Relaxed structures: HfZrCTe

One point defect at a time was put into HfZrCTe: Hf-on-Zr antisite; C interstitial; H interstitial. The perfect cell has 32 atoms. Its lattice was held, and the atoms relaxed.

HfZrCTe (P63mc), relaxed in PBEsol:
{"group": "P6_3mc", "cell": {"a": 3.494, "c": 13.129}, "sites": [["C", "2a", 0, 0, 0.0847], ["Hf", "2b", "1/3", "2/3", 0.9993], ["Te", "2b", "1/3", "2/3", 0.3391], ["Zr", "2b", "1/3", "2/3", 0.6768]]}

HfZrCTe (P63mc), relaxed in r2SCAN+SOC:
{"group": "P6_3mc", "cell": {"a": 3.539, "c": 13.195}, "sites": [["C", "2a", 0, 0, 0.4159], ["Hf", "2b", "1/3", "2/3", 0.0001], ["Te", "2b", "1/3", "2/3", 0.6604], ["Zr", "2b", "1/3", "2/3", 0.3238]]}

A neutral Hf-on-Zr antisite in HfZrCTe (P63mc), 32-atom cell, relaxed in r2SCAN:
{"group": "P3m1", "cell": {"a": 7.081, "c": 13.194}, "sites": [["C", "1b", "1/3", "2/3", 0.4157], ["C", "1b", "1/3", "2/3", 0.9161], ["C", "3d", 0.3292, 0.1646, 0.4145], ["C", "3d", 0.3335, 0.1667, 0.9161], ["Hf", "1a", 0, 0, 0.0001], ["Hf", "1a", 0, 0, 0.3255], ["Hf", "1c", "2/3", "1/3", 0.4989], ["Hf", "3d", 0.1671, 0.3342, 0.5001], ["Hf", "3d", 0.5, 0, 0.0004], ["Te", "1a", 0, 0, 0.6605], ["Te", "1c", "2/3", "1/3", 0.1604], ["Te", "3d", 0.1661, 0.3321, 0.1614], ["Te", "3d", 0.5003, 0.0005, 0.6603], ["Zr", "1c", "2/3", "1/3", 0.824], ["Zr", "3d", 0.0002, 0.5001, 0.3235], ["Zr", "3d", 0.1666, 0.3333, 0.8239]]}

A neutral Hf-on-Zr antisite in HfZrCTe (P63mc), 32-atom cell, relaxed in PBEsol:
{"group": "P3m1", "cell": {"a": 6.988, "c": 13.129}, "sites": [["C", "1b", "1/3", "2/3", 0.4153], ["C", "1b", "1/3", "2/3", 0.9156], ["C", "3d", 0.3301, 0.1651, 0.4142], ["C", "3d", 0.3335, 0.1667, 0.9155], ["Hf", "1a", 0, 0, 0.0007], ["Hf", "1a", 0, 0, 0.3248], ["Hf", "1c", "2/3", "1/3", 0.4997], ["Hf", "3d", 0.167, 0.3339, 0.5007], ["Hf", "3d", 0.5, 0, 0.001], ["Te", "1a", 0, 0, 0.6608], ["Te", "1c", "2/3", "1/3", 0.1609], ["Te", "3d", 0.1661, 0.3323, 0.1616], ["Te", "3d", 0.5002, 0.0004, 0.6607], ["Zr", "1c", "2/3", "1/3", 0.8234], ["Zr", "3d", 0.0003, 0.5002, 0.323], ["Zr", "3d", 0.1667, 0.3333, 0.8233]]}

A neutral C interstitial in HfZrCTe (P63mc), 32-atom cell, relaxed in r2SCAN:
33
Lattice="7.0808 0 0 -3.5404 6.1322 0 0 0 13.1941" pbc="T T T"
Hf 0.012 2.051 0.012
Hf 3.556 2.068 0.024
Hf -1.771 5.14 0.012
Hf 1.766 5.123 0.035
Te 1.77 1.037 2.144
Te 5.297 1.031 2.117
Te -0.092 4.05 2.066
Te 3.529 4.095 2.117
Zr 1.537 4.991 4.176
Zr 0.033 2.014 4.345
Zr 3.561 2.071 4.272
Zr -1.793 5.177 4.345
C 3.113 5.9 5.052
C 3.56 0.021 5.511
C -1.752 3.092 5.513
C 1.785 3.095 5.511
C 0.448 0.273 5.95
Hf 5.352 1.015 6.579
Hf 0.007 4.107 6.641
Hf 3.542 4.15 6.579
Hf 2.043 1.194 6.749
Te 1.808 5.147 8.731
Te 0.048 2.092 8.768
Te 3.669 2.133 8.816
Te -1.717 5.15 8.768
Zr 5.349 1.043 10.906
Zr 1.809 1.06 10.884
Zr 0.021 4.115 10.894
Zr 3.564 4.133 10.906
C 0.015 0.024 12.107
C 3.558 0.026 12.106
C -1.754 3.091 12.105
C 1.789 3.091 12.106

A neutral C interstitial in HfZrCTe (P63mc), 32-atom cell, relaxed in PBEsol:
33
Lattice="6.988 0 0 -3.494 6.0518 0 0 0 13.1287" pbc="T T T"
Hf 0.012 2.024 0.016
Hf 3.509 2.041 0.029
Hf -1.748 5.072 0.016
Hf 1.743 5.056 0.042
Te 1.748 1.024 2.132
Te 5.23 1.016 2.115
Te -0.101 3.991 2.059
Te 3.482 4.043 2.115
Zr 1.505 4.918 4.144
Zr 3.511 2.042 4.243
Zr 0.032 1.988 4.317
Zr -1.769 5.108 4.317
C 3.079 5.827 5.006
C 3.513 0.021 5.478
C -1.73 3.051 5.479
C 1.762 3.054 5.478
C 0.436 0.267 5.935
Hf 5.284 1.001 6.556
Hf 0.012 4.056 6.618
Hf 3.496 4.097 6.556
Hf 2.03 1.187 6.728
Te 0.048 2.062 8.724
Te -1.697 5.085 8.724
Te 1.781 5.078 8.699
Te 3.63 2.111 8.78
Zr 1.785 1.045 10.823
Zr 5.279 1.029 10.848
Zr 0.021 4.062 10.837
Zr 3.518 4.08 10.848
C 0.015 0.023 12.041
C 3.511 0.026 12.04
C -1.731 3.05 12.038
C 1.765 3.05 12.04

A neutral H interstitial in HfZrCTe (P63mc), 32-atom cell, relaxed in r2SCAN:
{"group": "P3m1", "cell": {"a": 7.081, "c": 13.194}, "sites": [["C", "1a", 0, 0, 0.4328], ["C", "1a", 0, 0, 0.9147], ["C", "3d", 0.0018, 0.5009, 0.9138], ["C", "3d", 0.0035, 0.5017, 0.4141], ["H", "1a", 0, 0, 0.274], ["Hf", "1b", "1/3", "2/3", 0.4986], ["Hf", "1c", "2/3", "1/3", 0.9963], ["Hf", "3d", 0.1671, 0.3341, 0.999], ["Hf", "3d", 0.335, 0.1675, 0.5002], ["Te", "1b", "1/3", "2/3", 0.1603], ["Te", "1c", "2/3", "1/3", 0.6606], ["Te", "3d", 0.167, 0.334, 0.6601], ["Te", "3d", 0.3396, 0.1698, 0.1558], ["Zr", "1b", "1/3", "2/3", 0.8219], ["Zr", "1c", "2/3", "1/3", 0.3231], ["Zr", "3d", 0.1617, 0.3233, 0.3216], ["Zr", "3d", 0.3334, 0.1667, 0.8224]]}

A neutral H interstitial in HfZrCTe (P63mc), 32-atom cell, relaxed in PBEsol:
{"group": "P3m1", "cell": {"a": 6.988, "c": 13.129}, "sites": [["C", "1a", 0, 0, 0.4285], ["C", "1a", 0, 0, 0.9144], ["C", "3d", 0.0014, 0.5007, 0.9136], ["C", "3d", 0.002, 0.501, 0.4139], ["H", "1a", 0, 0, 0.273], ["Hf", "1b", "1/3", "2/3", 0.4995], ["Hf", "1c", "2/3", "1/3", 0.9973], ["Hf", "3d", 0.1668, 0.3337, 0.9997], ["Hf", "3d", 0.3349, 0.1675, 0.5005], ["Te", "1b", "1/3", "2/3", 0.1603], ["Te", "1c", "2/3", "1/3", 0.6608], ["Te", "3d", 0.1669, 0.3338, 0.6602], ["Te", "3d", 0.339, 0.1695, 0.157], ["Zr", "1b", "1/3", "2/3", 0.8218], ["Zr", "1c", "2/3", "1/3", 0.3224], ["Zr", "3d", 0.1636, 0.3272, 0.3214], ["Zr", "3d", 0.3332, 0.1666, 0.8221]]}

A neutral H interstitial in HfZrCTe (P63mc), 32-atom cell, relaxed in r2SCAN+SOC:
{"group": "P3m1", "cell": {"a": 7.077, "c": 13.195}, "sites": [["C", "1a", 0, 0, 0.4328], ["C", "1a", 0, 0, 0.9147], ["C", "3d", 0.0017, 0.5009, 0.9139], ["C", "3d", 0.0035, 0.5018, 0.4142], ["H", "1a", 0, 0, 0.2739], ["Hf", "1b", "1/3", "2/3", 0.4986], ["Hf", "1c", "2/3", "1/3", 0.9964], ["Hf", "3d", 0.167, 0.3341, 0.999], ["Hf", "3d", 0.335, 0.1675, 0.5002], ["Te", "1b", "1/3", "2/3", 0.1602], ["Te", "1c", "2/3", "1/3", 0.6605], ["Te", "3d", 0.167, 0.334, 0.66], ["Te", "3d", 0.3396, 0.1698, 0.1557], ["Zr", "1b", "1/3", "2/3", 0.8219], ["Zr", "1c", "2/3", "1/3", 0.3231], ["Zr", "3d", 0.1616, 0.3233, 0.3217], ["Zr", "3d", 0.3334, 0.1667, 0.8224]]}
